Relaxed structures: SnSi2CGe2

In SnSi2CGe2, every Si atom was replaced by Ti, Mo, Ta or Pb. Each began in the structure of SnSi2CGe2, and the atoms and the lattice relaxed within its symmetry.

SnPb2CGe2 (P3m1), relaxed in PBE (GPAW):
{"group": "P3m1", "cell": {"a": 4.233, "c": 10.564}, "sites": [["C", "1a", 0, 0, 0.2398], ["Ge", "1b", "1/3", "2/3", 0.5669], ["Ge", "1c", "2/3", "1/3", 0.9347], ["Pb", "1b", "1/3", "2/3", 0.3016], ["Pb", "1c", "2/3", "1/3", 0.6752], ["Sn", "1a", 0, 0, 0.0317]]}

SnTi2CGe2 (P3m1), held on the lattice of SnSi2CGe2, relaxed in PBE (GPAW):
{"group": "P3m1", "cell": {"a": 3.803, "c": 9.691}, "sites": [["C", "1a", 0, 0, 0.2825], ["Ge", "1b", "1/3", "2/3", 0.5457], ["Ge", "1c", "2/3", "1/3", 0.9133], ["Sn", "1a", 0, 0, 0.0594], ["Ti", "1b", "1/3", "2/3", 0.293], ["Ti", "1c", "2/3", "1/3", 0.6561]]}
